Relaxed structures: Ga2AlB3N2P4

Biaxial strain was applied to Ga2AlB3N2P4 in the (001) plane. Positive strain is tensile. Indices refer to the conventional cell of the ordered crystal (Cm). The atoms and the rest of the lattice relaxed, so that the only stress is the imposed one.

Ga2AlB3N2P4 (Cm), relaxed in HSE06:
{"group": "Cm", "cell": {"a": 17.406, "b": 3.296, "c": 5.798, "beta": 109.15}, "sites": [["Al", "2a", 0.1176, 0, 0.1164], ["B", "2a", 0.1182, 0.5, 0.6166], ["B", "2a", 0.4434, 0, 0.7754], ["B", "2a", 0.4445, 0.5, 0.2792], ["Ga", "2a", 0.3094, 0, 0.9724], ["Ga", "2a", 0.3114, 0.5, 0.4807], ["N", "2a", 0.3483, 0.5, 0.186], ["N", "2a", 0.3495, 0, 0.6786], ["P", "2a", 0.1635, 0, 0.8007], ["P", "2a", 0.1711, 0.5, 0.3712], ["P", "2a", 0.4806, 0.5, 0.9818], ["P", "2a", 0.4926, 0, 0.491]]}

Ga2AlB3N2P4 (Cm), -0.75% biaxial strain in the (001) plane, relaxed in HSE06:
{"group": "Cm", "cell": {"a": 17.274, "b": 3.271, "c": 5.813, "beta": 108.76}, "sites": [["Al", "2a", 0.1179, 0, 0.1156], ["B", "2a", 0.1179, 0.5, 0.6157], ["B", "2a", 0.4436, 0, 0.7755], ["B", "2a", 0.4446, 0.5, 0.2792], ["Ga", "2a", 0.3093, 0, 0.9733], ["Ga", "2a", 0.3114, 0.5, 0.4818], ["N", "2a", 0.348, 0.5, 0.1869], ["N", "2a", 0.3494, 0, 0.6799], ["P", "2a", 0.1634, 0, 0.7991], ["P", "2a", 0.1711, 0.5, 0.3708], ["P", "2a", 0.4807, 0.5, 0.9815], ["P", "2a", 0.4926, 0, 0.4907]]}

Ga2AlB3N2P4 (Cm), -0.75% biaxial strain in the (001) plane, relaxed in PBEsol:
{"group": "Cm", "cell": {"a": 17.264, "b": 3.266, "c": 5.81, "beta": 108.75}, "sites": [["Al", "2a", 0.1179, 0, 0.1151], ["B", "2a", 0.1178, 0.5, 0.6158], ["B", "2a", 0.4438, 0, 0.7756], ["B", "2a", 0.4448, 0.5, 0.2797], ["Ga", "2a", 0.3089, 0, 0.9728], ["Ga", "2a", 0.311, 0.5, 0.4813], ["N", "2a", 0.3481, 0.5, 0.1873], ["N", "2a", 0.3495, 0, 0.6797], ["P", "2a", 0.1635, 0, 0.7983], ["P", "2a", 0.1713, 0.5, 0.3718], ["P", "2a", 0.4805, 0.5, 0.9816], ["P", "2a", 0.4928, 0, 0.4911]]}

Ga2AlB3N2P4 (Cm), -0.75% biaxial strain in the (001) plane, relaxed in r2SCAN:
{"group": "Cm", "cell": {"a": 17.295, "b": 3.28, "c": 5.826, "beta": 108.8}, "sites": [["Al", "2a", 0.1181, 0, 0.116], ["B", "2a", 0.1185, 0.5, 0.6159], ["B", "2a", 0.4435, 0, 0.7757], ["B", "2a", 0.4447, 0.5, 0.2791], ["Ga", "2a", 0.3089, 0, 0.9731], ["Ga", "2a", 0.311, 0.5, 0.4812], ["N", "2a", 0.3479, 0.5, 0.1869], ["N", "2a", 0.3491, 0, 0.6795], ["P", "2a", 0.1636, 0, 0.8002], ["P", "2a", 0.1712, 0.5, 0.3701], ["P", "2a", 0.4809, 0.5, 0.9816], ["P", "2a", 0.4927, 0, 0.4907]]}

Ga2AlB3N2P4 (Cm), +0.75% biaxial strain in the (001) plane, relaxed in HSE06:
{"group": "Cm", "cell": {"a": 17.483, "b": 3.321, "c": 5.784, "beta": 109.05}, "sites": [["Al", "2a", 0.1173, 0, 0.1173], ["B", "2a", 0.1184, 0.5, 0.6192], ["B", "2a", 0.4432, 0, 0.1111], ["B", "2a", 0.4444, 0.5, 0.6097], ["Ga", "2a", 0.3096, 0, 0.6476], ["Ga", "2a", 0.3114, 0.5, 0.143], ["N", "2a", 0.3485, 0.5, 0.512], ["N", "2a", 0.3496, 0, 0.0217], ["P", "2a", 0.1636, 0, 0.5251], ["P", "2a", 0.171, 0.5, 0.9705], ["P", "2a", 0.4804, 0.5, 0.9789], ["P", "2a", 0.4926, 0, 0.494]]}

Ga2AlB3N2P4 (Cm), +0.75% biaxial strain in the (001) plane, relaxed in PBEsol:
{"group": "Cm", "cell": {"a": 17.467, "b": 3.316, "c": 5.779, "beta": 109.02}, "sites": [["Al", "2a", 0.1172, 0, 0.1176], ["B", "2a", 0.1182, 0.5, 0.6189], ["B", "2a", 0.4435, 0, 0.1115], ["B", "2a", 0.4446, 0.5, 0.6095], ["Ga", "2a", 0.3091, 0, 0.6475], ["Ga", "2a", 0.3109, 0.5, 0.1428], ["N", "2a", 0.3486, 0.5, 0.512], ["N", "2a", 0.3497, 0, 0.0224], ["P", "2a", 0.1637, 0, 0.5259], ["P", "2a", 0.1713, 0.5, 0.9698], ["P", "2a", 0.4802, 0.5, 0.9784], ["P", "2a", 0.4928, 0, 0.4939]]}

Ga2AlB3N2P4 (Cm), +0.75% biaxial strain in the (001) plane, relaxed in r2SCAN:
{"group": "Cm", "cell": {"a": 17.504, "b": 3.329, "c": 5.798, "beta": 109.07}, "sites": [["Al", "2a", 0.3826, 0.5, 0.8827], ["B", "2a", 0.0555, 0, 0.39], ["B", "2a", 0.0569, 0.5, 0.8893], ["B", "2a", 0.3811, 0, 0.3799], ["Ga", "2a", 0.189, 0, 0.8573], ["Ga", "2a", 0.1909, 0.5, 0.3532], ["N", "2a", 0.1507, 0.5, 0.9784], ["N", "2a", 0.1516, 0, 0.4883], ["P", "2a", 0.0073, 0.5, 0.5059], ["P", "2a", 0.0194, 0, 0.0209], ["P", "2a", 0.3289, 0, 0.0285], ["P", "2a", 0.3362, 0.5, 0.4756]]}

Ga2AlB3N2P4 (Cm), +1.5% biaxial strain in the (001) plane, relaxed in HSE06:
{"group": "Cm", "cell": {"a": 17.502, "b": 3.345, "c": 5.77, "beta": 108.39}, "sites": [["Al", "2a", 0.3831, 0.5, 0.8841], ["B", "2a", 0.0557, 0, 0.3905], ["B", "2a", 0.057, 0.5, 0.8892], ["B", "2a", 0.3814, 0, 0.3812], ["Ga", "2a", 0.1887, 0, 0.8559], ["Ga", "2a", 0.1903, 0.5, 0.3513], ["N", "2a", 0.1504, 0.5, 0.9769], ["N", "2a", 0.1512, 0, 0.4866], ["P", "2a", 0.0074, 0.5, 0.5064], ["P", "2a", 0.0197, 0, 0.0216], ["P", "2a", 0.329, 0, 0.0299], ["P", "2a", 0.3362, 0.5, 0.4763]]}

Ga2AlB3N2P4 (Cm), +1.5% biaxial strain in the (001) plane, relaxed in PBEsol:
{"group": "Cm", "cell": {"a": 17.482, "b": 3.34, "c": 5.764, "beta": 108.33}, "sites": [["Al", "2a", 0.3831, 0.5, 0.8839], ["B", "2a", 0.0555, 0, 0.3907], ["B", "2a", 0.0567, 0.5, 0.8888], ["B", "2a", 0.3815, 0, 0.3816], ["Ga", "2a", 0.1891, 0, 0.8561], ["Ga", "2a", 0.1908, 0.5, 0.3513], ["N", "2a", 0.1502, 0.5, 0.9762], ["N", "2a", 0.1511, 0, 0.4865], ["P", "2a", 0.0072, 0.5, 0.5065], ["P", "2a", 0.0199, 0, 0.0221], ["P", "2a", 0.3287, 0, 0.0307], ["P", "2a", 0.3362, 0.5, 0.4755]]}

Ga2AlB3N2P4 (Cm), +1.5% biaxial strain in the (001) plane, relaxed in r2SCAN:
{"group": "Cm", "cell": {"a": 17.524, "b": 3.354, "c": 5.784, "beta": 108.42}, "sites": [["Al", "2a", 0.3829, 0.5, 0.8841], ["B", "2a", 0.0556, 0, 0.3902], ["B", "2a", 0.0571, 0.5, 0.8896], ["B", "2a", 0.3808, 0, 0.3803], ["Ga", "2a", 0.1891, 0, 0.8563], ["Ga", "2a", 0.1908, 0.5, 0.3521], ["N", "2a", 0.1506, 0.5, 0.977], ["N", "2a", 0.1514, 0, 0.487], ["P", "2a", 0.0073, 0.5, 0.5062], ["P", "2a", 0.0195, 0, 0.0214], ["P", "2a", 0.3289, 0, 0.0288], ["P", "2a", 0.3361, 0.5, 0.4769]]}

Ga2AlB3N2P4 (Cm), +1.5% biaxial strain in the (001) plane, other dimensions held, relaxed in HSE06:
{"group": "Cm", "cell": {"a": 17.623, "b": 3.345, "c": 5.807, "beta": 109.02}, "sites": [["Al", "2a", 0.383, 0.5, 0.8836], ["B", "2a", 0.0557, 0, 0.3901], ["B", "2a", 0.0571, 0.5, 0.8892], ["B", "2a", 0.3813, 0, 0.3801], ["Ga", "2a", 0.1885, 0, 0.8573], ["Ga", "2a", 0.1903, 0.5, 0.3527], ["N", "2a", 0.1502, 0.5, 0.9782], ["N", "2a", 0.1511, 0, 0.4879], ["P", "2a", 0.0075, 0.5, 0.5058], ["P", "2a", 0.0197, 0, 0.0209], ["P", "2a", 0.329, 0, 0.0287], ["P", "2a", 0.3365, 0.5, 0.4754]]}

Ga2AlB3N2P4 (Cm), +1.5% biaxial strain in the (001) plane, other dimensions held, relaxed in PBEsol:
{"group": "Cm", "cell": {"a": 17.613, "b": 3.34, "c": 5.803, "beta": 109.01}, "sites": [["Al", "2a", 0.383, 0.5, 0.8834], ["B", "2a", 0.0555, 0, 0.3903], ["B", "2a", 0.0568, 0.5, 0.8888], ["B", "2a", 0.3815, 0, 0.3804], ["Ga", "2a", 0.1889, 0, 0.8576], ["Ga", "2a", 0.1907, 0.5, 0.3529], ["N", "2a", 0.1501, 0.5, 0.9776], ["N", "2a", 0.151, 0, 0.4879], ["P", "2a", 0.0073, 0.5, 0.5058], ["P", "2a", 0.0199, 0, 0.0213], ["P", "2a", 0.3288, 0, 0.0293], ["P", "2a", 0.3365, 0.5, 0.4747]]}

Ga2AlB3N2P4 (Cm), +1.5% biaxial strain in the (001) plane, other dimensions held, relaxed in r2SCAN:
{"group": "Cm", "cell": {"a": 17.644, "b": 3.354, "c": 5.821, "beta": 109.04}, "sites": [["Al", "2a", 0.3829, 0.5, 0.8836], ["B", "2a", 0.0557, 0, 0.3899], ["B", "2a", 0.0572, 0.5, 0.8896], ["B", "2a", 0.3808, 0, 0.3791], ["Ga", "2a", 0.1889, 0, 0.8576], ["Ga", "2a", 0.1907, 0.5, 0.3535], ["N", "2a", 0.1505, 0.5, 0.9783], ["N", "2a", 0.1513, 0, 0.4882], ["P", "2a", 0.0074, 0.5, 0.5057], ["P", "2a", 0.0195, 0, 0.0207], ["P", "2a", 0.3289, 0, 0.0276], ["P", "2a", 0.3363, 0.5, 0.4761]]}
